Crystal record: Sr2MnSbO6 (C2/m)

This crystal was derived from Ca2MnSbO6 (C2/m) by replacing Ca by Sr.

Method
r2SCAN: meta-GGA DFT (our DFT code), gave the structure
HSE06: hybrid DFT (our DFT code), at the r2SCAN geometry
PBEsol: plane-wave DFT (our DFT code), relaxed for itself

Computing times, on virtual CPUs of a shared AMD EPYC server
Method | k-points | One run
r2SCAN (our DFT code) | 8×8×8 | 2 min on 2 CPUs
r2SCAN (VASP) | 8×8×8 | not given
PBEsol (our DFT code) | 8×8×8 | 2 min on 1 CPU
r2SCAN+rVV10 (our DFT code) | 8×8×8 | 66 s on 2 CPUs
HSE06 (our DFT code) | 4×4×4 | 87 s on 2 CPUs
PBEsol+DMFT (w2dynamics) | 8×8×8 | not given
One run is the wall time to compute the 10-atom cell from scratch, at fixed geometry with those k-points, plus any analysis of its bands, orbitals and charges, which differs between methods. DMFT's k-points and times are for primitive cells, which can have fewer atoms, and one run covers its bands and all the iterations of its loop.

A machine-learned potential finds that this structure, once disturbed, distorts and gains at least 9 meV per atom. Spin-orbit coupling is left out of the properties listed below, though the crystal holds Sb. The formation energy's elemental references include antiferromagnetic fcc Mn. Bulk Sr2MnSbO6 was computed with parallel spins. At its relaxed geometry under PBEsol, the lower of two antiparallel starts ends about 15 meV per magnetic atom lower, so the moment, gap and stability given are not the ground state's.

Properties
Property | Method and value
Band gap (eV) | r2SCAN gives 0.00, HSE06 gives 0.24, PBEsol gives 0.00
Formation energy (eV/atom) | r2SCAN gives −2.478, PBEsol gives −2.253
Spin moment per atom (μB) | r2SCAN gives 0.40, HSE06 gives 0.40, PBEsol gives 0.40
Volume per atom (Å³) | r2SCAN gives 12.40, PBEsol gives 12.26

It has no band gap in r2SCAN. Dynamical mean-field theory (PBEsol+DMFT in w2dynamics; U = 6.8 eV and J = 0.76 eV on Mn d; a static U of 8 eV on O p and 2 eV on Sb p) describes the paramagnet at 600 K. Such results depend on U and J, and a gap is typically 0.6 eV off. The paramagnet is an insulator, whose states are 59% Mn d just below the gap and 66% just above. It has a gap of about 0.2 eV and unscreened d moments of up to 3.9 μB.

Stability
At 0 K, PBEsol finds no imaginary vibration at the zone centre, though the machine-learned potential SevenNet-0 finds it unstable against strain.

Structure
The crystal is monoclinic (C2/m). Its primitive cell in POSCAR format:
Sr2MnSbO6
1.0
-2.7959 -2.8175 -3.9284
-2.7959 2.8175 -3.9284
5.6746 0 0.1007
O Sr Mn Sb
6 2 1 1
Direct
0.245 0.245 0.2935
0.755 0.755 0.7065
0.7712 0.2781 0.7701
0.2288 0.7219 0.2299
0.7219 0.2288 0.2299
0.2781 0.7712 0.7701
0.2498 0.2498 0.7502
0.7502 0.7502 0.2498
0 0 0
0.5 0.5 0.5